Relaxed structures: MgMnOSe

Biaxial strain was applied to MgMnOSe in the (010) plane. Positive strain is tensile. Indices refer to the conventional cell of the ordered crystal (Cm). The atoms and the rest of the lattice relaxed, so that the only stress is the imposed one.

MgMnOSe (Pm), spin-polarized, relaxed in PBE (Quantum ESPRESSO):
{"group": "Pm", "cell": {"a": 6.27, "b": 3.321, "c": 6.47, "beta": 113.95}, "sites": [["Mg", "1a", 0.4657, 0, 0.4287], ["Mg", "1b", 0.9656, 0.5, 0.4285], ["Mn", "1a", 0.0544, 0, 0.019], ["Mn", "1b", 0.5541, 0.5, 0.019], ["O", "1a", 0.7202, 0, 0.2861], ["O", "1b", 0.2203, 0.5, 0.286], ["Se", "1a", 0.2598, 0, 0.7662], ["Se", "1b", 0.7599, 0.5, 0.7665]]}

MgMnOSe (Pm), -1% biaxial strain in the (010) plane, spin-polarized, relaxed in PBE (Quantum ESPRESSO):
{"group": "Pm", "cell": {"a": 6.207, "b": 3.341, "c": 6.405, "beta": 113.93}, "sites": [["Mg", "1a", 0.4669, 0, 0.4305], ["Mg", "1b", 0.9664, 0.5, 0.4304], ["Mn", "1a", 0.0533, 0, 0.0199], ["Mn", "1b", 0.5526, 0.5, 0.02], ["O", "1a", 0.7201, 0, 0.285], ["O", "1b", 0.2208, 0.5, 0.2847], ["Se", "1a", 0.2599, 0, 0.7643], ["Se", "1b", 0.76, 0.5, 0.7652]]}

MgMnOSe (Pm), +1% biaxial strain in the (010) plane, spin-polarized, relaxed in PBE (Quantum ESPRESSO):
{"group": "Pm", "cell": {"a": 6.333, "b": 3.298, "c": 6.534, "beta": 113.93}, "sites": [["Mg", "1a", 0.4645, 0, 0.4262], ["Mg", "1b", 0.9645, 0.5, 0.4262], ["Mn", "1a", 0.0555, 0, 0.0191], ["Mn", "1b", 0.5554, 0.5, 0.0191], ["O", "1a", 0.7199, 0, 0.2866], ["O", "1b", 0.22, 0.5, 0.2865], ["Se", "1a", 0.2601, 0, 0.7681], ["Se", "1b", 0.7601, 0.5, 0.7682]]}

MgMnOSe (Pm), +2% biaxial strain in the (010) plane, spin-polarized, relaxed in PBE (Quantum ESPRESSO):
{"group": "Pm", "cell": {"a": 6.396, "b": 3.283, "c": 6.599, "beta": 113.93}, "sites": [["Mg", "1a", 0.4639, 0, 0.4242], ["Mg", "1b", 0.9637, 0.5, 0.424], ["Mn", "1a", 0.0564, 0, 0.0182], ["Mn", "1b", 0.5559, 0.5, 0.0182], ["O", "1a", 0.7202, 0, 0.2876], ["O", "1b", 0.2205, 0.5, 0.2875], ["Se", "1a", 0.2597, 0, 0.7698], ["Se", "1b", 0.7599, 0.5, 0.7703]]}

MgMnOSe (Pm), +2% biaxial strain in the (010) plane, other dimensions held, spin-polarized, relaxed in PBE (Quantum ESPRESSO):
{"group": "Pm", "cell": {"a": 6.396, "b": 3.321, "c": 6.599, "beta": 113.93}, "sites": [["Mg", "1a", 0.4648, 0, 0.424], ["Mg", "1b", 0.9645, 0.5, 0.4234], ["Mn", "1a", 0.0551, 0, 0.0179], ["Mn", "1b", 0.5541, 0.5, 0.0179], ["O", "1a", 0.7205, 0, 0.2878], ["O", "1b", 0.2209, 0.5, 0.2877], ["Se", "1a", 0.2599, 0, 0.7701], ["Se", "1b", 0.7603, 0.5, 0.7713]]}
